Relaxed structures: ZrCu4Zn

In ZrCu4Zn, every Zn atom was replaced by Mg, Ga or Cd. Each began in the structure of ZrCu4Zn, and the atoms and the lattice relaxed within its symmetry.

ZrCu4Zn (F-43m), relaxed in PBEsol (our DFT code):
{"group": "F-43m", "cell": {"a": 6.842}, "sites": [["Cu", "16e", 0.1245, 0.1245, 0.6245], ["Zn", "4c", 0.25, 0.25, 0.25], ["Zr", "4a", 0, 0, 0]]}

ZrCu4Zn (F-43m), relaxed in LDA (GPAW):
{"group": "F-43m", "cell": {"a": 6.765}, "sites": [["Cu", "16e", 0.1245, 0.1245, 0.6245], ["Zn", "4c", 0.25, 0.25, 0.25], ["Zr", "4a", 0, 0, 0]]}

ZrCu4Zn (F-43m), relaxed in r2SCAN-L (VASP):
{"group": "F-43m", "cell": {"a": 6.923}, "sites": [["Cu", "16e", 0.1246, 0.1246, 0.6246], ["Zn", "4c", 0.25, 0.25, 0.25], ["Zr", "4a", 0, 0, 0]]}

ZrCu4Zn (F-43m), relaxed in HSE06 (our DFT code):
{"group": "F-43m", "cell": {"a": 6.939}, "sites": [["Cu", "16e", 0.1245, 0.1245, 0.6245], ["Zn", "4c", 0.25, 0.25, 0.25], ["Zr", "4a", 0, 0, 0]]}

ZrCu4Zn (F-43m), relaxed in HSE12 (our DFT code):
{"group": "F-43m", "cell": {"a": 6.937}, "sites": [["Cu", "16e", 0.1245, 0.1245, 0.6245], ["Zn", "4c", 0.25, 0.25, 0.25], ["Zr", "4a", 0, 0, 0]]}

ZrCu4Mg (F-43m), relaxed in LDA (GPAW):
{"group": "F-43m", "cell": {"a": 6.886}, "sites": [["Cu", "16e", 0.1246, 0.1246, 0.6246], ["Mg", "4c", 0.25, 0.25, 0.25], ["Zr", "4a", 0, 0, 0]]}

ZrCu4Mg (F-43m), relaxed in r2SCAN-L (VASP):
{"group": "F-43m", "cell": {"a": 7.039}, "sites": [["Cu", "16e", 0.1246, 0.1246, 0.6246], ["Mg", "4c", 0.25, 0.25, 0.25], ["Zr", "4a", 0, 0, 0]]}

ZrCu4Mg (F-43m), relaxed in HSE06 (our DFT code):
{"group": "F-43m", "cell": {"a": 7.068}, "sites": [["Cu", "16e", 0.1247, 0.1247, 0.6247], ["Mg", "4c", 0.25, 0.25, 0.25], ["Zr", "4a", 0, 0, 0]]}

ZrCu4Mg (F-43m), relaxed in HSE12 (our DFT code):
{"group": "F-43m", "cell": {"a": 7.07}, "sites": [["Cu", "16e", 0.1247, 0.1247, 0.6247], ["Mg", "4c", 0.25, 0.25, 0.25], ["Zr", "4a", 0, 0, 0]]}

ZrCu4Ga (F-43m), relaxed in PBEsol (our DFT code):
{"group": "F-43m", "cell": {"a": 6.875}, "sites": [["Cu", "16e", 0.125, 0.125, 0.625], ["Ga", "4c", 0.25, 0.25, 0.25], ["Zr", "4a", 0, 0, 0]]}

ZrCu4Ga (F-43m), relaxed in LDA (GPAW):
{"group": "F-43m", "cell": {"a": 6.802}, "sites": [["Cu", "16e", 0.125, 0.125, 0.625], ["Ga", "4c", 0.25, 0.25, 0.25], ["Zr", "4a", 0, 0, 0]]}

ZrCu4Ga (F-43m), relaxed in r2SCAN-L (VASP):
{"group": "F-43m", "cell": {"a": 6.948}, "sites": [["Cu", "16e", 0.125, 0.125, 0.625], ["Ga", "4c", 0.25, 0.25, 0.25], ["Zr", "4a", 0, 0, 0]]}

ZrCu4Ga (F-43m), relaxed in HSE06 (our DFT code):
{"group": "F-43m", "cell": {"a": 6.96}, "sites": [["Cu", "16e", 0.1251, 0.1251, 0.6251], ["Ga", "4c", 0.25, 0.25, 0.25], ["Zr", "4a", 0, 0, 0]]}

ZrCu4Ga (F-43m), relaxed in HSE12 (our DFT code):
{"group": "F-43m", "cell": {"a": 6.956}, "sites": [["Cu", "16e", 0.1251, 0.1251, 0.6251], ["Ga", "4c", 0.25, 0.25, 0.25], ["Zr", "4a", 0, 0, 0]]}

ZrCu4Cd (F-43m), relaxed in LDA (GPAW):
{"group": "F-43m", "cell": {"a": 6.874}, "sites": [["Cd", "4c", 0.25, 0.25, 0.25], ["Cu", "16e", 0.1248, 0.1248, 0.6248], ["Zr", "4a", 0, 0, 0]]}

ZrCu4Cd (F-43m), relaxed in r2SCAN-L (VASP):
{"group": "F-43m", "cell": {"a": 7.049}, "sites": [["Cd", "4c", 0.25, 0.25, 0.25], ["Cu", "16e", 0.1249, 0.1249, 0.6249], ["Zr", "4a", 0, 0, 0]]}

ZrCu4Cd (F-43m), relaxed in HSE06 (our DFT code):
{"group": "F-43m", "cell": {"a": 7.055}, "sites": [["Cd", "4c", 0.25, 0.25, 0.25], ["Cu", "16e", 0.1249, 0.1249, 0.6249], ["Zr", "4a", 0, 0, 0]]}

ZrCu4Cd (F-43m), relaxed in HSE12 (our DFT code):
{"group": "F-43m", "cell": {"a": 7.052}, "sites": [["Cd", "4c", 0.25, 0.25, 0.25], ["Cu", "16e", 0.1249, 0.1249, 0.6249], ["Zr", "4a", 0, 0, 0]]}

ZrCu4Cd (F-43m), held on the lattice of ZrCu4Zn, relaxed in r2SCAN (our DFT code):
{"group": "F-43m", "cell": {"a": 6.878}, "sites": [["Cd", "4c", 0.25, 0.25, 0.25], ["Cu", "16e", 0.1248, 0.1248, 0.6248], ["Zr", "4a", 0, 0, 0]]}

ZrCu4Cd (F-43m), held on the lattice of ZrCu4Zn, relaxed in PBEsol (our DFT code):
{"group": "F-43m", "cell": {"a": 6.842}, "sites": [["Cd", "4c", 0.25, 0.25, 0.25], ["Cu", "16e", 0.1248, 0.1248, 0.6248], ["Zr", "4a", 0, 0, 0]]}

ZrCu4Cd (F-43m), held on the lattice of ZrCu4Zn, relaxed in LDA (GPAW):
{"group": "F-43m", "cell": {"a": 6.765}, "sites": [["Cd", "4c", 0.25, 0.25, 0.25], ["Cu", "16e", 0.1248, 0.1248, 0.6248], ["Zr", "4a", 0, 0, 0]]}

ZrCu4Cd (F-43m), held on the lattice of ZrCu4Zn, relaxed in r2SCAN-L (VASP):
{"group": "F-43m", "cell": {"a": 6.922}, "sites": [["Cd", "4c", 0.25, 0.25, 0.25], ["Cu", "16e", 0.1249, 0.1249, 0.6249], ["Zr", "4a", 0, 0, 0]]}

ZrCu4Cd (F-43m), held on the lattice of ZrCu4Zn, relaxed in HSE06 (our DFT code):
{"group": "F-43m", "cell": {"a": 6.939}, "sites": [["Cd", "4c", 0.25, 0.25, 0.25], ["Cu", "16e", 0.1248, 0.1248, 0.6248], ["Zr", "4a", 0, 0, 0]]}

ZrCu4Cd (F-43m), held on the lattice of ZrCu4Zn, relaxed in HSE12 (our DFT code):
{"group": "F-43m", "cell": {"a": 6.937}, "sites": [["Cd", "4c", 0.25, 0.25, 0.25], ["Cu", "16e", 0.1248, 0.1248, 0.6248], ["Zr", "4a", 0, 0, 0]]}
